Crystal record: Ag4Sb4Se7S (R3m)

This crystal was built from AgBiSe2 (R-3m) by replacing 12.5% of the Se by S in an ordered pattern, then replacing Bi by Sb.

PBEsol: plane-wave DFT (our DFT code), gave the structure
SevenNet-l3i5: machine-learned potential, relaxed for itself

Computing times, on virtual CPUs of a shared Intel Xeon (Granite Rapids) server
Method | k-points | One run
PBEsol (our DFT code) | 4×4×4 | 2 min on 2 CPUs
r2SCAN (VASP) | 4×4×4 | not given
SevenNet-l3i5 | n/a | under 1 s on 1 CPU
One run is the wall time to compute the 16-atom cell from scratch, at fixed geometry with those k-points, plus any analysis of its bands, orbitals and charges, which differs between methods.

The formation energy's elemental references include the S8 molecule.

{"space_group": "R3m (No. 160, hexagonal axes)", "abc_angstrom": [8.103, 8.103, 18.982], "angles": [90, 90, 120], "sites": [["S", "3a", 0, 0, 0.7507], ["Se", "9b", 0.1675, 0.335, 0.0774], ["Se", "9b", 0.0008, 0.5004, 0.2539], ["Se", "3a", 0, 0, 0.2522], ["Ag", "3a", 0, 0, 0.9994], ["Ag", "9b", 0.5056, 0.0113, 0.0027], ["Sb", "9b", 0.3348, 0.1674, 0.1656], ["Sb", "3a", 0, 0, 0.4989]]}

At 0 K, SevenNet-l3i5 finds it unstable, with imaginary vibration at the zone centre (down to 29i cm⁻¹).

Formation energy (eV/atom): PBEsol gives −0.178, SevenNet-l3i5 gives −0.182
Volume per atom (Å³): PBEsol gives 22.49, SevenNet-l3i5 gives 23.91

It has no band gap in PBEsol.